Orthorhombic HfAu4Zn from first principles

This crystal was modelled from HfAu4Ga (C2/m) by replacing Ga by Zn.

How was it computed?
Structure relaxed by PBEsol in our DFT code. Relaxed separately: the hybrid HSE06 (our DFT code).

Computing times, on virtual CPUs of a shared AMD EPYC server
Method | k-points | One run
PBEsol (our DFT code) | 9×9×8 | 75 s on 1 CPU
r2SCAN (our DFT code) | 9×9×8 | 1.8 min on 1 CPU
rMS-RPBEl (VASP) | 9×9×8 | not given
HSE06 (our DFT code) | 7×7×7 | 66 s on 6 CPUs
HSE03 (our DFT code) | 7×7×7 | 60 s on 6 CPUs
One run is the wall time to compute the 6-atom cell from scratch, at fixed geometry with those k-points, plus any analysis of its bands, orbitals and charges, which differs between methods.

The plasma energy is the unscreened one, from the bands' slopes on the Fermi surface, which was sampled on a fine grid of its own, and not on the k-mesh. It is not the plasmon's energy, which is shifted by transitions between bands. Among metals that have been measured, Drude fits to optical data mostly come within 10% of such values for simple and noble metals. They are up to about 40% lower for transition metals and their compounds, and lower still for strongly correlated ones. The mean over directions is a root mean square. Spin-orbit coupling can matter with Au and Hf: in tests on metals with 5d elements, it lowered the plasma energy by 5% typically and 17% at most. The resistivity is only the part that phonons cause in a perfect, ordered crystal, by the Boltzmann equation with harmonic phonons and no thermal expansion. In tests, half of 74 compounds measured 1.1 to 2 times r2SCAN's value, or 1.2 to 2.1 times PBEsol's, in part from their defects. A quarter measured more, carbides often several times as much, and a few about a third less than was computed. Spin-orbit coupling is left out, and can matter with Au or Hf: in tests with Ta, W, Re, Ir and Pt, leaving it out put the resistivity 4 to 36% low. The mean over directions is the inverse of the mean conductivity, and is near a polycrystal's value. HSE06 tends to make a metal's bands too wide and its moments too large, so a GGA is often nearer to measurement.

Where are the atoms?
The crystal is orthorhombic (Cmmm). Its primitive cell in POSCAR format:
HfAu4Zn
1.0
4.3397 -2.4256 0.039
4.3397 2.4256 0.039
-0.0437 0 4.864
Zn Hf Au
1 1 4
Direct
0.5 0.5 0.5
0 0 0
0.1627 0.1627 0.5
0.8373 0.8373 0.5
0.3366 0.3366 0
0.6634 0.6634 0

What is known of its stability?
At 0 K, PBEsol finds no imaginary vibration in a supercell of 162 atoms, though the machine-learned potential PET-MAD-S 1.6 finds a vibration that is very soft or unstable.

What does the calculation predict?
Formation energy (eV/atom): PBEsol gives −0.417, HSE06 gives −0.422
Volume per atom (Å³): PBEsol gives 17.07, HSE06 gives 17.52
Resistivity from phonons at 300 K (mean over directions), in μΩ cm: PBEsol gives 22.3
Drude plasma energy (mean over directions), in eV: PBEsol gives 4.69

It has no band gap in PBEsol. It has none in HSE06 or HSE03 either.